Relaxed structures: Mg2Pb5S4Se3

In Mg2Pb5S4Se3, one Se atom in 9 (site 2 of 3) was replaced by P or Bi. All runs used one cell of 42 atoms, in which the atoms and the lattice relaxed.

Mg2Pb5S4Se3 (Cm), relaxed in r2SCAN:
{"group": "Cm", "cell": {"a": 7.136, "b": 4.12, "c": 24.167, "beta": 95.65}, "sites": [["Mg", "2a", 0.1403, 0, 0.421], ["Mg", "2a", 0.4998, 0.5, 0.9996], ["Pb", "2a", 0.0701, 0.5, 0.7101], ["Pb", "2a", 0.2141, 0.5, 0.1422], ["Pb", "2a", 0.2892, 0, 0.8676], ["Pb", "2a", 0.3545, 0.5, 0.5635], ["Pb", "2a", 0.4296, 0, 0.2889], ["S", "2a", 0.0724, 0, 0.2173], ["S", "2a", 0.1485, 0.5, 0.9457], ["S", "2a", 0.2129, 0, 0.6386], ["S", "2a", 0.289, 0.5, 0.367], ["Se", "2a", 0.3543, 0, 0.0631], ["Se", "2a", 0.4302, 0.5, 0.7907], ["Se", "2a", 0.4949, 0, 0.4845]]}

Mg2Pb5S4Se3 (Cm), relaxed in PBEsol:
{"group": "Cm", "cell": {"a": 7.08, "b": 4.087, "c": 23.836, "beta": 95.68}, "sites": [["Mg", "2a", 0.1404, 0, 0.421], ["Mg", "2a", 0.4998, 0.5, 0.9997], ["Pb", "2a", 0.0701, 0.5, 0.7102], ["Pb", "2a", 0.2142, 0.5, 0.1427], ["Pb", "2a", 0.2893, 0, 0.8679], ["Pb", "2a", 0.3546, 0.5, 0.564], ["Pb", "2a", 0.4297, 0, 0.2891], ["S", "2a", 0.0724, 0, 0.2172], ["S", "2a", 0.1483, 0.5, 0.9453], ["S", "2a", 0.2129, 0, 0.6384], ["S", "2a", 0.2889, 0.5, 0.3666], ["Se", "2a", 0.3543, 0, 0.063], ["Se", "2a", 0.4301, 0.5, 0.7905], ["Se", "2a", 0.4949, 0, 0.4844]]}

Mg2Pb5S4Se3 (Cm), relaxed in r2SCAN+rVV10+SOC:
{"group": "Cm", "cell": {"a": 7.088, "b": 4.092, "c": 24.068, "beta": 95.63}, "sites": [["Mg", "2a", 0.1401, 0, 0.4203], ["Mg", "2a", 0.4996, 0.5, 0.9988], ["Pb", "2a", 0.0699, 0.5, 0.7096], ["Pb", "2a", 0.214, 0.5, 0.1419], ["Pb", "2a", 0.289, 0, 0.8669], ["Pb", "2a", 0.3544, 0.5, 0.5634], ["Pb", "2a", 0.4294, 0, 0.2884], ["S", "2a", 0.0726, 0, 0.2178], ["S", "2a", 0.1487, 0.5, 0.9464], ["S", "2a", 0.2131, 0, 0.6391], ["S", "2a", 0.2893, 0.5, 0.3679], ["Se", "2a", 0.3545, 0, 0.0636], ["Se", "2a", 0.4303, 0.5, 0.7909], ["Se", "2a", 0.4951, 0, 0.4851]]}

Mg2Pb5S4Se3 (started in Cm), relaxed in HSE06:
{"group": "R3m", "cell": {"a": 4.119, "c": 71.894}, "sites": [["Mg", "3a", 0, 0, 0.1403], ["Mg", "3a", 0, 0, 0.9998], ["Pb", "3a", 0, 0, 0.2892], ["Pb", "3a", 0, 0, 0.4296], ["Pb", "3a", 0, 0, 0.57], ["Pb", "3a", 0, 0, 0.714], ["Pb", "3a", 0, 0, 0.8545], ["S", "3a", 0, 0, 0.0725], ["S", "3a", 0, 0, 0.2129], ["S", "3a", 0, 0, 0.6486], ["S", "3a", 0, 0, 0.789], ["Se", "3a", 0, 0, 0.3544], ["Se", "3a", 0, 0, 0.4949], ["Se", "3a", 0, 0, 0.9303]]}

P substituting for Se (site 2 of 3) in Mg2Pb5S4Se3 (Cm), 1 in 9, relaxed in r2SCAN:
42
Lattice="-6.1472 -3.5491 0.0004 6.1473 -3.5492 -0.0002 2.048 1.1824 24.1499" pbc="T T T"
Mg -2.05 -3.55 0.041
Mg 2.05 -3.549 0.041
Mg -0.001 -0.001 0.041
S 0.001 -4.732 1.266
S -2.049 -1.184 1.267
S 2.048 -1.183 1.267
Pb -4.099 -2.366 3.228
Pb 0 -2.367 3.228
Pb 4.099 -2.366 3.229
Se -2.052 -3.548 5.037
Se 2.052 -3.548 5.036
Se 0 -0.004 5.037
Pb 0 -4.732 7.059
Pb -2.049 -1.183 7.067
Pb 2.049 -1.183 7.066
S 2.035 -5.907 8.714
S 0 -2.383 8.714
S 4.113 -2.358 8.714
Pb -1.948 -3.608 10.671
Pb 1.947 -3.608 10.671
Pb 6.147 -3.432 10.67
P 0 -4.732 12.367
Se -2.05 -1.183 12.439
Se 2.049 -1.183 12.439
Mg 1.994 -5.884 13.967
Mg 0 -2.43 13.967
Mg 4.153 -2.335 13.966
S -2.045 -3.551 15.238
S 2.044 -3.552 15.239
S 6.147 -3.545 15.237
Pb -0.001 -4.733 17.161
Pb -2.05 -1.184 17.165
Pb 2.048 -1.183 17.165
S -4.094 -2.369 18.862
S 0 -2.361 18.862
S 4.092 -2.37 18.862
Pb -2.05 -3.55 20.725
Pb 2.048 -3.55 20.725
Pb -0.001 0 20.725
Se -0.002 -4.733 22.59
Se -2.051 -1.184 22.583
Se 2.048 -1.184 22.583

P substituting for Se (site 2 of 3) in Mg2Pb5S4Se3 (Cm), 1 in 9, relaxed in PBEsol:
42
Lattice="-6.0961 -3.5196 0.0004 6.0956 -3.5187 -0.0002 2.0309 1.1725 23.7958" pbc="T T T"
Mg -2.034 -3.519 0.023
Mg 2.032 -3.519 0.022
Mg 0 -0.002 0.023
S -0.002 -4.693 1.274
S -2.033 -1.173 1.277
S 2.031 -1.173 1.277
Pb -4.065 -2.346 3.166
Pb 0 -2.347 3.166
Pb 4.064 -2.346 3.165
Se -2.034 -3.519 4.986
Se 2.032 -3.519 4.986
Se 0 -0.002 4.986
Pb -2.032 -1.173 6.947
Pb 2.032 -1.173 6.947
Pb -0.001 -4.692 6.951
S 2.029 -5.863 8.612
S 0 -2.35 8.612
S 4.067 -2.344 8.613
Pb -1.935 -3.576 10.489
Pb 1.934 -3.576 10.489
Pb 6.095 -3.406 10.489
P 0 -4.692 12.205
Se 4.064 -4.691 12.26
Se 2.033 -1.173 12.26
Mg 1.977 -5.834 13.74
Mg 0 -2.41 13.74
Mg 4.12 -2.313 13.738
S -2.038 -3.515 15.032
S 2.034 -3.518 15.034
S 0 -0.007 15.032
Pb -0.001 -4.693 16.894
Pb -2.033 -1.174 16.892
Pb 2.031 -1.173 16.892
S -4.065 -2.347 18.595
S -0.001 -2.347 18.595
S 4.061 -2.347 18.603
Pb -2.033 -3.52 20.397
Pb 2.031 -3.519 20.396
Pb -0.001 0 20.397
Se -0.003 -4.694 22.272
Se 4.062 -4.692 22.274
Se 2.031 -1.174 22.274

P substituting for Se (site 2 of 3) in Mg2Pb5S4Se3 (Cm), 1 in 9, relaxed in HSE06:
42
Lattice="-6.1419 -3.546 -0.0001 6.1418 -3.5459 0 2.0476 1.1822 24.0838" pbc="T T T"
Mg -2.048 -3.547 0.045
Mg 2.048 -3.545 0.045
Mg -0.001 0 0.045
S 0.001 -4.727 1.264
S -2.047 -1.183 1.264
S 2.046 -1.181 1.264
Pb -4.095 -2.364 3.219
Pb 0 -2.364 3.219
Pb 4.095 -2.364 3.22
Se -2.051 -3.544 5.018
Se 2.051 -3.544 5.018
Se 0 -0.004 5.018
Pb 0 -4.728 7.044
Pb -2.047 -1.182 7.052
Pb 2.047 -1.182 7.052
S 2.032 -5.901 8.685
S 0 -2.382 8.685
S 4.11 -2.355 8.685
Pb -1.943 -3.606 10.646
Pb 1.943 -3.606 10.646
Pb 6.142 -3.426 10.646
P 0 -4.728 12.332
Se -2.047 -1.182 12.402
Se 2.047 -1.182 12.402
Mg 1.992 -5.878 13.932
Mg 0 -2.427 13.932
Mg 4.149 -2.332 13.932
S -2.043 -3.548 15.195
S 2.044 -3.548 15.194
S 6.142 -3.541 15.195
Pb 0 -4.728 17.11
Pb -2.047 -1.182 17.116
Pb 2.047 -1.182 17.116
S -4.09 -2.367 18.805
S 0 -2.358 18.805
S 4.091 -2.366 18.805
Pb -2.047 -3.546 20.669
Pb 2.047 -3.546 20.669
Pb 0 0 20.669
Se 0.001 -4.727 22.527
Se -2.047 -1.182 22.523
Se 2.048 -1.182 22.523

Bi substituting for Se (site 2 of 3) in Mg2Pb5S4Se3 (Cm), 1 in 9, relaxed in r2SCAN:
42
Lattice="-6.19 -3.5738 -0.0005 6.1912 -3.5758 0.0002 2.0647 1.192 24.2511" pbc="T T T"
Mg -2.064 -3.575 0.049
Mg 2.063 -3.576 0.049
Mg -0.001 -0.001 0.049
S -0.001 -4.767 1.26
S -2.064 -1.192 1.26
S 2.063 -1.192 1.26
Pb -4.126 -2.382 3.214
Pb 0.001 -2.383 3.214
Pb 4.128 -2.384 3.214
Se -2.063 -3.575 5.005
Se 2.063 -3.576 5.007
Se 0 0 5.005
Pb 0.002 -4.766 7.045
Pb -2.062 -1.191 7.004
Pb 2.065 -1.191 7.004
S 2.049 -5.948 8.659
S 0.002 -2.402 8.659
S 4.144 -2.375 8.66
Pb -2.074 -3.568 10.583
Pb 2.076 -3.568 10.579
Pb 0 -0.012 10.583
Bi 0.004 -4.765 12.501
Se 4.127 -4.766 12.473
Se 2.064 -1.193 12.473
Mg -3.973 -2.475 14.125
Mg 3.972 -2.474 14.119
Mg -0.003 -2.204 14.125
S -2.043 -3.577 15.385
S 2.055 -3.581 15.389
S 6.199 -3.558 15.385
Pb 0.001 -4.766 17.314
Pb -2.064 -1.191 17.317
Pb 2.063 -1.192 17.317
S 2.065 -5.955 18.99
S 0.004 -2.384 18.99
S 4.131 -2.382 18.993
Pb -2.062 -3.575 20.85
Pb 2.064 -3.575 20.85
Pb 0 0.001 20.851
Se 0.001 -4.766 22.693
Se -2.063 -1.191 22.694
Se 2.064 -1.192 22.695

Bi substituting for Se (site 2 of 3) in Mg2Pb5S4Se3 (Cm), 1 in 9, relaxed in PBEsol:
42
Lattice="-6.1409 -3.5455 0.0001 6.1409 -3.5454 -0.0001 2.0466 1.1816 23.8899" pbc="T T T"
Mg -2.048 -3.546 0.03
Mg 2.047 -3.546 0.03
Mg -0.001 0 0.03
S -0.001 -4.728 1.271
S -2.048 -1.183 1.268
S 2.045 -1.182 1.268
Pb -4.093 -2.364 3.149
Pb 0 -2.363 3.149
Pb 4.093 -2.364 3.148
Se -2.043 -3.548 4.951
Se 2.042 -3.549 4.953
Se 6.14 -3.541 4.951
Pb 0 -4.727 6.924
Pb -2.047 -1.182 6.883
Pb 2.047 -1.182 6.883
S 2.041 -5.905 8.551
S 0 -2.371 8.551
S 4.099 -2.361 8.552
Pb -2.053 -3.541 10.392
Pb 2.053 -3.542 10.391
Pb 0.001 -0.007 10.392
Bi 0.001 -4.727 12.346
Se 4.094 -4.726 12.281
Se 2.048 -1.182 12.281
Mg -3.927 -2.459 13.896
Mg 3.929 -2.459 13.898
Mg 0.001 -2.171 13.896
S -2.022 -3.559 15.179
S 2.023 -3.559 15.181
S 6.141 -3.517 15.179
Pb 0 -4.728 17.048
Pb -2.047 -1.182 17.043
Pb 2.046 -1.182 17.043
S -4.093 -2.364 18.727
S 0 -2.362 18.727
S 4.092 -2.365 18.726
Pb -2.047 -3.546 20.519
Pb 2.046 -3.546 20.52
Pb 0 0 20.519
Se 0 -4.727 22.378
Se -2.049 -1.183 22.377
Se 2.045 -1.183 22.376

Bi substituting for Se (site 2 of 3) in Mg2Pb5S4Se3 (Cm), 1 in 9, relaxed in r2SCAN+rVV10+SOC:
42
Lattice="-6.1368 -3.5431 0.0003 6.1364 -3.5424 -0.0002 2.0447 1.1805 24.2982" pbc="T T T"
Mg -2.046 -3.546 0.073
Mg 2.047 -3.542 0.073
Mg 6.133 -3.541 0.073
S 0.002 -4.722 1.235
S -2.046 -1.185 1.235
S 2.041 -1.179 1.235
Pb -4.091 -2.362 3.233
Pb 0 -2.362 3.233
Pb 4.091 -2.362 3.237
Se -2.046 -3.543 5.002
Se 2.046 -3.542 5.002
Se -0.001 0 5.002
Pb 0.001 -4.723 7.049
Pb -2.045 -1.181 7.02
Pb 2.046 -1.181 7.02
S 2.031 -5.897 8.66
S 0 -2.378 8.66
S 4.106 -2.353 8.657
Pb -2.07 -3.53 10.576
Pb 2.069 -3.529 10.575
Pb 0 -0.027 10.576
Bi 0.001 -4.723 12.479
Se -2.046 -1.182 12.526
Se 2.045 -1.181 12.526
Mg -3.929 -2.456 14.201
Mg 3.93 -2.454 14.202
Mg -0.001 -2.174 14.201
S -1.99 -3.575 15.394
S 1.991 -3.574 15.395
S 6.136 -3.478 15.393
Pb -0.002 -4.725 17.357
Pb -2.048 -1.182 17.386
Pb 2.044 -1.182 17.386
S -4.079 -2.37 19.02
S 4.076 -2.37 19.018
S 0 -2.347 19.02
Pb -2.046 -3.545 20.906
Pb 2.041 -3.545 20.906
Pb 6.134 -3.541 20.906
Se -0.001 -4.724 22.733
Se -2.047 -1.182 22.719
Se 2.044 -1.181 22.719
